Computed properties of CrFePt6 (Pmma)

This crystal was derived from CrPt3 (Pm-3m) by making a 2 + 2 superlattice of Cr and Fe (110) planes.

The geometry is from PBEsol (VASP, 500 eV cutoff) under symmetry constraints. Values from the machine-learned potential PET-OMat-S follow a separate relaxation.

Computing times, on virtual CPUs of a shared Intel Xeon server
Method | k-points | One run
PBEsol (VASP) | 8×6×3 | not given
PET-OMat-S | n/a | under 1 s on 1 CPU
PBEsol+DMFT (w2dynamics) | 10×6×4 | 12 min on 16 CPUs
One run is the wall time to compute the 16-atom cell from scratch, at fixed geometry with those k-points, plus any analysis of its bands, orbitals and charges, which differs between methods. DMFT's k-points and times are for primitive cells, which can have fewer atoms, and one run covers its bands and all the iterations of its loop.

In a related crystal, the magnetocrystalline anisotropy (positive for an easy axis) still moved with levels on about a quarter more k-points along each axis than its usual fine mesh. The anisotropy is the energy with the spins across an axis, as a mean over such directions, less that with them along it. Here that axis is the orthorhombic axis of 10.93 Å. It is the spin-orbit part alone, with no dipolar or shape energy, for a perfectly ordered crystal at 0 K, from the magnetic force theorem on a finer k-mesh than the one listed (in the first method, 17×12×6). In tests on 17 metals, PBEsol gave the measured sign for 16, but came within a factor of two for only 10. Bulk CrFePt6 (2 + 2 superlattice) was computed with parallel spins. At its relaxed geometry under PBEsol, one antiparallel start ends within 15 meV per magnetic atom, so the true order is left open.

Property | Method and value
Formation energy (eV/atom) | PBEsol gives −0.200, PET-OMat-S gives −0.230
Spin moment per atom (μB) | PBEsol gives 0.90
Volume per atom (Å³) | PBEsol gives 14.39, PET-OMat-S gives 14.91
Magnetocrystalline anisotropy (positive for an easy axis), in meV/atom | PBEsol gives 0.305

It has no band gap in PBEsol, and the states at the Fermi level are mainly Pt d and Fe d. Dynamical mean-field theory (PBEsol+DMFT in w2dynamics; U = 4.5 eV and J = 0.7 eV on Cr d; U = 6.6 eV and J = 0.82 eV on Fe d) describes the paramagnet at 600 K. Such results depend on U and J. The paramagnet is a bad metal, in which d electrons of Fe and Cr scatter too strongly to form quasiparticles, so it has no mass enhancement. It has unscreened d moments of up to 3.5 μB.

At 0 K, PET-OMat-S finds no imaginary vibration in a supercell of 64 atoms.

The crystal is orthorhombic (Pmma). Its primitive cell in POSCAR format:
CrFePt6
1.0
3.8612 0 0
0 5.4564 0
0 0 10.9261
Fe Cr Pt
2 2 12
Direct
0 0 0.0002
0 0.5 0.2498
0 0 0.5015
0 0.5 0.7485
0.5 0.25 0.125
0.5 0.25 0.625
0.5 0.7497 0.3742
0.5 0.7503 0.8758
0.5 0.75 0.125
0.5 0.75 0.625
0.5 0.2503 0.3742
0.5 0.2497 0.8758
0 0.5 0.0007
0 0.5 0.4985
0 0 0.2493
0 0 0.7515